Relaxed structures: ZnSb

In ZnSb, one Sb atom in 16 was replaced by Ge, Sn or Te. All runs used one cell of 32 atoms, in which the atoms and the lattice relaxed.

Ge substituting for Sb in ZnSb (Pbca), 1 in 16, relaxed in r2SCAN:
32
Lattice="-6.1743 -0.0026 -7.7072 -6.1865 -0.0147 7.7168 6.1917 8.0983 -0.0112" pbc="T T T"
Sb -0.78 7.295 -7.117
Zn -2.825 5.071 -4.659
Zn 0.208 7.045 -4.674
Sb -3.972 0.864 -4.498
Sb -5.291 4.92 -3.233
Sb 0.891 4.919 -3.196
Sb -2.198 7.215 -3.186
Zn -6.388 1.03 -3.054
Zn -3.298 3.013 -3.058
Zn -6.397 5.084 -0.812
Zn -0.199 5.067 -0.752
Zn -3.459 7.13 -0.827
Zn 2.926 7.064 -0.785
Sb -2.179 3.163 -0.658
Sb -5.305 0.853 -0.633
Sb -8.38 3.159 -0.64
Sb -3.959 4.909 0.633
Sb -0.932 7.238 0.635
Zn -9.257 1.024 0.724
Zn 0.316 2.857 0.735
Sb 2.216 4.925 0.651
Zn -2.849 1.026 0.804
Zn -5.96 3.015 0.808
Zn 0.199 7.104 3.039
Zn -2.873 5.074 3.056
Sb -3.967 0.858 3.207
Sb -7.04 3.119 3.237
Sb -0.865 3.164 3.157
Sb -2.18 7.22 4.508
Zn -3.286 3.002 4.654
Zn -6.303 1.034 4.831
Ge -5.32 0.835 7.08

Ge substituting for Sb in ZnSb (Pbca), 1 in 16, relaxed in PBEsol:
32
Lattice="-6.1074 0.0002 -7.6498 -6.1207 -0.0188 7.6605 6.1264 8.0131 -0.0153" pbc="T T T"
Sb -0.776 7.214 -7.058
Zn -2.763 5.022 -4.63
Zn 0.227 6.967 -4.645
Sb -3.939 0.864 -4.475
Sb -5.224 4.885 -3.203
Sb 0.894 4.878 -3.16
Sb -2.163 7.129 -3.147
Zn -6.342 1.029 -3.024
Zn -3.284 2.981 -3.029
Zn -6.349 5.031 -0.815
Zn -0.212 5.018 -0.751
Zn -3.465 7.038 -0.843
Zn 2.875 6.987 -0.784
Sb -2.136 3.11 -0.667
Sb -5.241 0.851 -0.637
Sb -8.278 3.11 -0.64
Sb -3.916 4.863 0.633
Sb -0.947 7.156 0.632
Zn -9.147 1.007 0.719
Zn 0.347 2.83 0.74
Sb 2.184 4.885 0.663
Zn -2.802 1.02 0.81
Zn -5.871 2.982 0.808
Zn -2.82 5.026 3.025
Zn 0.215 7.022 2.996
Sb -0.863 3.12 3.115
Sb -3.932 0.857 3.178
Sb -6.969 3.068 3.202
Sb -2.143 7.134 4.487
Zn -3.262 2.969 4.626
Zn -6.263 1.02 4.788
Ge -5.262 0.835 7.011

Sn substituting for Sb in ZnSb (Pbca), 1 in 16, relaxed in r2SCAN:
32
Lattice="-6.2065 -0.0031 -7.7508 -6.2162 -0.0035 7.7585 6.2158 8.1142 -0.0041" pbc="T T T"
Sb -0.862 7.241 -7.096
Zn -2.866 5.105 -4.699
Zn 0.202 7.067 -4.682
Sb -3.99 0.867 -4.532
Sb -5.319 4.933 -3.221
Sb 0.876 4.921 -3.223
Sb -2.217 7.236 -3.211
Zn -6.414 1.025 -3.069
Zn -3.314 3.023 -3.078
Zn -6.428 5.105 -0.804
Zn -0.212 5.072 -0.786
Zn -3.328 7.104 -0.795
Zn 2.943 7.076 -0.795
Sb -2.199 3.168 -0.659
Sb -5.317 0.854 -0.644
Sb -8.437 3.174 -0.639
Sb -3.982 4.917 0.641
Sb 2.216 4.939 0.647
Sb -0.881 7.239 0.662
Zn -9.177 1 0.77
Zn -2.866 1.022 0.814
Zn -5.998 3.025 0.785
Zn 0.244 2.983 0.839
Zn -2.912 5.084 3.074
Zn 0.217 7.099 3.08
Sb -3.984 0.873 3.222
Sb -7.102 3.181 3.203
Sb -0.894 3.188 3.242
Sb -2.214 7.232 4.525
Zn -6.425 1.067 4.705
Zn -3.337 3.014 4.701
Sn -5.334 0.885 7.079

Sn substituting for Sb in ZnSb (Pbca), 1 in 16, relaxed in PBEsol:
32
Lattice="-6.138 -0.0061 -7.6954 -6.147 -0.0035 7.7026 6.1488 8.0284 -0.0023" pbc="T T T"
Sb -0.85 7.155 -7.032
Zn -2.814 5.056 -4.674
Zn 0.227 6.99 -4.649
Sb -3.956 0.868 -4.511
Sb -5.249 4.889 -3.186
Sb 0.87 4.875 -3.185
Sb -2.181 7.146 -3.175
Zn -3.293 2.988 -3.052
Zn -6.364 1.017 -3.038
Zn -0.23 5.019 -0.78
Zn -6.378 5.052 -0.805
Zn -3.313 7.018 -0.798
Zn 2.901 7.002 -0.791
Sb -5.246 0.85 -0.65
Sb -2.157 3.113 -0.667
Sb -8.333 3.128 -0.64
Sb -3.942 4.87 0.642
Sb 2.18 4.901 0.654
Sb -0.882 7.151 0.671
Zn -9.056 0.988 0.771
Zn -2.813 1.015 0.821
Zn 0.267 2.944 0.849
Zn -5.904 2.988 0.78
Zn -2.87 5.029 3.048
Zn 0.237 7.02 3.053
Sb -3.951 0.877 3.192
Sb -7.032 3.138 3.159
Sb -0.896 3.146 3.211
Sb -2.178 7.142 4.503
Zn -6.389 1.059 4.67
Zn -3.323 2.977 4.681
Sn -5.263 0.892 7.007

Te substituting for Sb in ZnSb (Pbca), 1 in 16, relaxed in r2SCAN:
32
Lattice="-6.2417 -0.0013 -7.7483 -6.2305 0.0009 7.7394 6.2363 8.141 0.0056" pbc="T T T"
Sb -0.977 7.173 -7.033
Zn -2.809 5.168 -4.745
Zn 0.257 7.107 -4.676
Sb -4.005 0.89 -4.52
Sb -5.338 4.949 -3.23
Sb 0.889 4.958 -3.225
Sb -2.239 7.276 -3.213
Zn -6.482 1.037 -3.05
Zn -3.348 3.067 -3.1
Zn -6.466 5.104 -0.819
Zn -0.254 5.098 -0.835
Zn -3.303 7.042 -0.798
Zn 2.861 7.106 -0.818
Sb -8.467 3.181 -0.66
Sb -2.264 3.183 -0.662
Sb -5.345 0.886 -0.649
Sb 2.229 4.956 0.646
Sb -4.02 4.949 0.672
Sb -0.867 7.244 0.653
Zn -2.883 1.032 0.809
Zn -6.016 3.039 0.796
Zn 0.156 3.111 0.803
Zn -9.021 1.065 0.856
Zn -2.867 5.095 3.075
Zn 0.269 7.073 3.056
Sb -4.009 0.89 3.228
Sb -7.117 3.201 3.221
Sb -0.885 3.181 3.245
Sb -2.23 7.257 4.52
Zn -6.496 1.026 4.62
Zn -3.381 3.017 4.705
Te -5.346 0.889 7.077

Te substituting for Sb in ZnSb (Pbca), 1 in 16, relaxed in PBEsol:
32
Lattice="-6.1674 0.0082 -7.6903 -6.1539 -0.0033 7.6794 6.1574 8.0611 -0.0006" pbc="T T T"
Sb -0.979 7.099 -6.979
Zn -2.769 5.118 -4.713
Zn 0.273 7.042 -4.655
Sb -3.962 0.897 -4.491
Sb -5.265 4.92 -3.205
Sb 0.892 4.932 -3.195
Sb -2.206 7.199 -3.188
Zn -3.324 3.04 -3.073
Zn -6.42 1.034 -3.021
Zn -6.412 5.056 -0.831
Zn -0.285 5.059 -0.848
Zn -3.292 6.986 -0.801
Zn 2.794 7.031 -0.83
Sb -5.273 0.894 -0.654
Sb -8.356 3.141 -0.675
Sb -2.237 3.148 -0.668
Sb 2.188 4.915 0.646
Sb -3.991 4.923 0.679
Sb -0.87 7.163 0.652
Zn -2.828 1.026 0.804
Zn -5.929 3.009 0.797
Zn 0.171 3.073 0.788
Zn -8.891 1.064 0.857
Zn -2.802 5.048 3.036
Zn 0.284 7.005 3.018
Sb -3.967 0.891 3.188
Sb -0.879 3.13 3.203
Sb -7.039 3.158 3.19
Sb -2.191 7.172 4.49
Zn -6.426 1.019 4.605
Zn -3.354 2.992 4.661
Te -5.278 0.873 7.028
